Relaxed structures: Y2Sc3N5

Biaxial strain was applied to Y2Sc3N5 in the (100) plane. Positive strain is tensile. Indices refer to the conventional cell of the ordered crystal (C2/m). On the cubic axes of the simpler crystal in which Sc and Y aren't told apart, (100) is of the type {211}. The atoms and the rest of the lattice relaxed, so that the only stress is the imposed one.

Y2Sc3N5 (C2/m), +1% biaxial strain in the (100) plane, relaxed in r2SCAN (VASP):
{"group": "C2/m", "cell": {"a": 10.947, "b": 3.342, "c": 8.199, "beta": 120.0}, "sites": [["N", "2a", 0, 0, 0], ["N", "4i", 0.1047, 0.5, 0.4088], ["N", "4i", 0.1988, 0, 0.7846], ["Sc", "2c", 0, 0, 0.5], ["Sc", "4i", 0.2066, 0, 0.3104], ["Y", "4i", 0.0968, 0.5, 0.8954]]}

Y2Sc3N5 (C2/m), +1% biaxial strain in the (100) plane, relaxed in PBEsol (VASP):
{"group": "C2/m", "cell": {"a": 10.849, "b": 3.314, "c": 8.129, "beta": 119.97}, "sites": [["N", "2a", 0, 0, 0], ["N", "4i", 0.1047, 0.5, 0.4087], ["N", "4i", 0.199, 0, 0.7846], ["Sc", "2c", 0, 0, 0.5], ["Sc", "4i", 0.2057, 0, 0.3099], ["Y", "4i", 0.0972, 0.5, 0.8953]]}

Y2Sc3N5 (C2/m), +2% biaxial strain in the (100) plane, relaxed in r2SCAN (VASP):
{"group": "C2/m", "cell": {"a": 10.945, "b": 3.375, "c": 8.28, "beta": 120.42}, "sites": [["N", "2a", 0, 0, 0], ["N", "4i", 0.1049, 0.5, 0.4091], ["N", "4i", 0.1983, 0, 0.7843], ["Sc", "2c", 0, 0, 0.5], ["Sc", "4i", 0.2073, 0, 0.3106], ["Y", "4i", 0.0963, 0.5, 0.8952]]}

Y2Sc3N5 (C2/m), +2% biaxial strain in the (100) plane, relaxed in PBEsol (VASP):
{"group": "C2/m", "cell": {"a": 10.843, "b": 3.347, "c": 8.209, "beta": 120.36}, "sites": [["N", "2a", 0, 0, 0], ["N", "4i", 0.1049, 0.5, 0.409], ["N", "4i", 0.1985, 0, 0.7844], ["Sc", "2c", 0, 0, 0.5], ["Sc", "4i", 0.2064, 0, 0.3102], ["Y", "4i", 0.0967, 0.5, 0.8951]]}

Y2Sc3N5 (C2/m), +3% biaxial strain in the (100) plane, relaxed in r2SCAN (VASP):
{"group": "C2/m", "cell": {"a": 10.948, "b": 3.408, "c": 8.361, "beta": 120.85}, "sites": [["N", "2a", 0, 0, 0], ["N", "4i", 0.1051, 0.5, 0.4094], ["N", "4i", 0.1978, 0, 0.7841], ["Sc", "2c", 0, 0, 0.5], ["Sc", "4i", 0.208, 0, 0.3109], ["Y", "4i", 0.0958, 0.5, 0.895]]}

Y2Sc3N5 (C2/m), +3% biaxial strain in the (100) plane, relaxed in PBEsol (VASP):
{"group": "C2/m", "cell": {"a": 10.84, "b": 3.38, "c": 8.289, "beta": 120.76}, "sites": [["N", "2a", 0, 0, 0], ["N", "4i", 0.1051, 0.5, 0.4093], ["N", "4i", 0.198, 0, 0.7842], ["Sc", "2c", 0, 0, 0.5], ["Sc", "4i", 0.2071, 0, 0.3104], ["Y", "4i", 0.0963, 0.5, 0.8949]]}

Y2Sc3N5 (C2/m), +3% biaxial strain in the (100) plane, other dimensions held, relaxed in r2SCAN (VASP):
{"group": "C2/m", "cell": {"a": 11.034, "b": 3.408, "c": 8.361, "beta": 120.34}, "sites": [["N", "2a", 0, 0, 0], ["N", "4i", 0.1052, 0.5, 0.4095], ["N", "4i", 0.1976, 0, 0.7838], ["Sc", "2c", 0, 0, 0.5], ["Sc", "4i", 0.2087, 0, 0.3117], ["Y", "4i", 0.0956, 0.5, 0.8949]]}

Y2Sc3N5 (C2/m), +3% biaxial strain in the (100) plane, other dimensions held, relaxed in PBEsol (VASP):
{"group": "C2/m", "cell": {"a": 10.94, "b": 3.38, "c": 8.289, "beta": 120.33}, "sites": [["N", "2a", 0, 0, 0], ["N", "4i", 0.1052, 0.5, 0.4093], ["N", "4i", 0.1978, 0, 0.784], ["Sc", "2c", 0, 0, 0.5], ["Sc", "4i", 0.2078, 0, 0.3111], ["Y", "4i", 0.0961, 0.5, 0.8949]]}
